Relaxed structures: Y2RuCo

In Y2RuCo, one Ru atom in 8 was replaced by Fe or Ni. All runs used one cell of 32 atoms, in which the atoms and the lattice relaxed.

Y2RuCo (P4/mmm), relaxed in r2SCAN:
{"group": "P4/mmm", "cell": {"a": 4.755, "c": 3.368}, "sites": [["Co", "1a", 0, 0, 0], ["Ru", "1c", 0.5, 0.5, 0], ["Y", "2e", 0, 0.5, 0.5]]}

Fe substituting for Ru in Y2RuCo (P4/mmm), 1 in 8, spin-polarized, relaxed in r2SCAN (doubtful: the run may have ended in a false, metastable or unconverged electronic or spin state):
{"group": "I4/mmm", "cell": {"a": 9.606, "c": 13.585}, "sites": [["Co", "8f", 0.25, 0.25, 0.25], ["Co", "8h", 0.247, 0.247, 0], ["Fe", "2a", 0, 0, 0], ["Ru", "2b", 0, 0, 0.5], ["Ru", "4c", 0, 0.5, 0], ["Ru", "4d", 0, 0.5, 0.25], ["Ru", "4e", 0, 0, 0.2498], ["Y", "16n", 0, 0.2493, 0.3757], ["Y", "16n", 0, 0.2523, 0.127]]}

Fe substituting for Ru in Y2RuCo (P4/mmm), 1 in 8, spin-polarized, relaxed in PBEsol:
{"group": "I4/mmm", "cell": {"a": 9.4, "c": 13.309}, "sites": [["Co", "8f", 0.25, 0.25, 0.25], ["Co", "8h", 0.2492, 0.2492, 0.5], ["Fe", "2b", 0, 0, 0.5], ["Ru", "2a", 0, 0, 0], ["Ru", "4c", 0, 0.5, 0], ["Ru", "4d", 0, 0.5, 0.25], ["Ru", "4e", 0, 0, 0.2511], ["Y", "16n", 0, 0.2499, 0.125], ["Y", "16n", 0, 0.2501, 0.3751]]}

Ni substituting for Ru in Y2RuCo (P4/mmm), 1 in 8, relaxed in r2SCAN:
{"group": "I4/mmm", "cell": {"a": 9.512, "c": 13.447}, "sites": [["Co", "8f", 0.25, 0.25, 0.25], ["Co", "8h", 0.2495, 0.2495, 0], ["Ni", "2b", 0, 0, 0.5], ["Ru", "2a", 0, 0, 0], ["Ru", "4c", 0, 0.5, 0], ["Ru", "4d", 0, 0.5, 0.25], ["Ru", "4e", 0, 0, 0.2511], ["Y", "16n", 0, 0.2499, 0.125], ["Y", "16n", 0, 0.2507, 0.3748]]}

Ni substituting for Ru in Y2RuCo (P4/mmm), 1 in 8, relaxed in PBEsol:
{"group": "I4/mmm", "cell": {"a": 9.403, "c": 13.301}, "sites": [["Co", "8f", 0.25, 0.25, 0.25], ["Co", "8h", 0.2495, 0.2495, 0], ["Ni", "2b", 0, 0, 0.5], ["Ru", "2a", 0, 0, 0], ["Ru", "4c", 0, 0.5, 0], ["Ru", "4d", 0, 0.5, 0.25], ["Ru", "4e", 0, 0, 0.2509], ["Y", "16n", 0, 0.2499, 0.125], ["Y", "16n", 0, 0.2504, 0.3749]]}
